Orthorhombic Ga2Sc2BN5 from first principles

Ga2Sc2BN5 was derived from Ga2Al2BN5 (Imm2; itself made from AlN by substitution) by replacing Al by Sc.

Method
We optimised the atoms and lattice with plane-wave HSE06 in our DFT code, keeping the symmetry. For comparison we relaxed it with r2SCAN (our DFT code) and the machine-learned potential MACE-MPA-0.

Computing times, on virtual CPUs of a shared AMD EPYC server
Method | k-points | One run
HSE06 (our DFT code) | 5×5×5 | 55 s on 2 CPUs
r2SCAN (our DFT code) | 8×8×8 | 1.7 min on 1 CPU
TPSS (VASP) | 8×8×8 | not given
TASK (VASP) | 8×8×8 | not given
DD-RSH-CAM (our DFT code) | 5×5×5 | 74 s on 2 CPUs
HSE06+BSE (VASP) | 8×8×8 | not given
MACE-MPA-0 | n/a | under 1 s on 1 CPU
One run is the wall time to compute the 10-atom cell from scratch, at fixed geometry with those k-points, plus any analysis of its bands, orbitals and charges, which differs between methods. One run of DD-RSH-CAM (our DFT code) leaves out the run for its permittivity. Semilocal runs correct the energies, forces and stresses of HSE06 (our DFT code) for a coarse k-mesh, and a single run's time leaves them out. The time of a method with +BSE in its name includes its semilocal bands and screening, but not the run whose gap it borrows.

A machine-learned potential finds that this structure, once disturbed, distorts and gains at least 151 meV per atom. The HSE06 k-mesh is coarse, which can put its gap about 0.05 eV off.

Structure
{"space_group": "Imm2 (No. 44)", "abc_angstrom": [3.12, 3.134, 22.993], "angles": [90, 90, 90], "sites": [["B", "2a", 0, 0, 0.8032], ["N", "2b", 0.5, 0, 0.0527], ["N", "2b", 0, 0.5, 0.1538], ["N", "2b", 0.5, 0, 0.2691], ["N", "2b", 0, 0.5, 0.3375], ["N", "2b", 0.5, 0, 0.4376], ["Sc", "2a", 0, 0, 0.9949], ["Sc", "2a", 0, 0, 0.211], ["Ga", "2a", 0, 0, 0.603], ["Ga", "2a", 0, 0, 0.3871]]}

Sc has 4 N at 2.05 Å; Ga has 4 N at 1.94 to 1.95 Å; B has 4 N at 1.75 Å.

Properties
Property | HSE06 | r2SCAN | MACE-MPA-0
Band gap (eV) | 3.10 | 2.27 | n/a
Formation energy (eV/atom) | −0.795 | −0.890 | −0.792
Volume per atom (Å³) | 11.24 | 11.29 | 11.38
Harmonic-mean electron mass (m_e) | n/a | 0.311 | n/a
Harmonic-mean hole mass (m_e) | n/a | 1.01 | n/a
Highest TO phonon at Γ (cm⁻¹) | 908 | 882 | 843

In HSE06 the gap is direct. Excitons were added by the Bethe-Salpeter equation (HSE06+BSE, in VASP), on r2SCAN bands moved rigidly to the gap of HSE06. The equation's k-mesh and limited bands can put its refractive index 5% off, or 10% near the absorption edge. HSE06's gap is often 1 to 3 eV too narrow in a wide-gap crystal, and about 1 eV in a thin film, which puts the excitons too low by as much, and an index up to 15% too high. In HSE06+BSE, the mean refractive index at 589 nm is 2.54.

Stability
At 0 K, HSE06 finds it unstable, with imaginary vibration at the zone centre (down to 411i cm⁻¹).